Relaxed structures: MnCo2Al

In MnCo2Al, one Al atom in 8 was replaced by Si or Cd. All runs used one cell of 32 atoms, in which the atoms and the lattice relaxed.

MnCo2Al (Fm-3m), spin-polarized, relaxed in r2SCAN+rVV10:
{"group": "Fm-3m", "cell": {"a": 5.646}, "sites": [["Al", "4b", 0, 0, 0.5], ["Co", "8c", 0.25, 0.25, 0.25], ["Mn", "4a", 0, 0, 0]]}

Si substituting for Al in MnCo2Al (Fm-3m), 1 in 8, spin-polarized, relaxed in r2SCAN:
{"group": "Fm-3m", "cell": {"a": 11.3}, "sites": [["Al", "4a", 0, 0, 0], ["Al", "24d", 0, 0.25, 0.25], ["Co", "32f", 0.1225, 0.1225, 0.3775], ["Co", "32f", 0.125, 0.125, 0.125], ["Mn", "8c", 0.25, 0.25, 0.25], ["Mn", "24e", 0, 0, 0.2491], ["Si", "4b", 0, 0, 0.5]]}

Si substituting for Al in MnCo2Al (Fm-3m), 1 in 8, spin-polarized, relaxed in PBEsol:
{"group": "Fm-3m", "cell": {"a": 11.232}, "sites": [["Al", "4a", 0, 0, 0], ["Al", "24d", 0, 0.25, 0.25], ["Co", "32f", 0.1224, 0.1224, 0.3776], ["Co", "32f", 0.125, 0.125, 0.125], ["Mn", "8c", 0.25, 0.25, 0.25], ["Mn", "24e", 0, 0, 0.249], ["Si", "4b", 0, 0, 0.5]]}

Si substituting for Al in MnCo2Al (Fm-3m), 1 in 8, spin-polarized, relaxed in r2SCAN+rVV10:
{"group": "Fm-3m", "cell": {"a": 11.27}, "sites": [["Al", "4a", 0, 0, 0], ["Al", "24d", 0, 0.25, 0.25], ["Co", "32f", 0.1225, 0.1225, 0.3775], ["Co", "32f", 0.125, 0.125, 0.125], ["Mn", "8c", 0.25, 0.25, 0.25], ["Mn", "24e", 0, 0, 0.2491], ["Si", "4b", 0, 0, 0.5]]}

Cd substituting for Al in MnCo2Al (Fm-3m), 1 in 8, spin-polarized, relaxed in r2SCAN:
{"group": "Fm-3m", "cell": {"a": 11.42}, "sites": [["Al", "4a", 0, 0, 0], ["Al", "24d", 0, 0.25, 0.25], ["Cd", "4b", 0, 0, 0.5], ["Co", "32f", 0.1257, 0.1257, 0.1257], ["Co", "32f", 0.1277, 0.1277, 0.3723], ["Mn", "8c", 0.25, 0.25, 0.25], ["Mn", "24e", 0, 0, 0.2467]]}

Cd substituting for Al in MnCo2Al (Fm-3m), 1 in 8, spin-polarized, relaxed in PBEsol:
{"group": "Fm-3m", "cell": {"a": 11.306}, "sites": [["Al", "4a", 0, 0, 0], ["Al", "24d", 0, 0.25, 0.25], ["Cd", "4b", 0, 0, 0.5], ["Co", "32f", 0.1249, 0.1249, 0.1249], ["Co", "32f", 0.1294, 0.1294, 0.3706], ["Mn", "8c", 0.25, 0.25, 0.25], ["Mn", "24e", 0, 0, 0.2493]]}

Cd substituting for Al in MnCo2Al (Fm-3m), 1 in 8, spin-polarized, relaxed in r2SCAN+rVV10:
{"group": "Fm-3m", "cell": {"a": 11.386}, "sites": [["Al", "4a", 0, 0, 0], ["Al", "24d", 0, 0.25, 0.25], ["Cd", "4b", 0, 0, 0.5], ["Co", "32f", 0.1256, 0.1256, 0.1256], ["Co", "32f", 0.1278, 0.1278, 0.3722], ["Mn", "8c", 0.25, 0.25, 0.25], ["Mn", "24e", 0, 0, 0.2469]]}
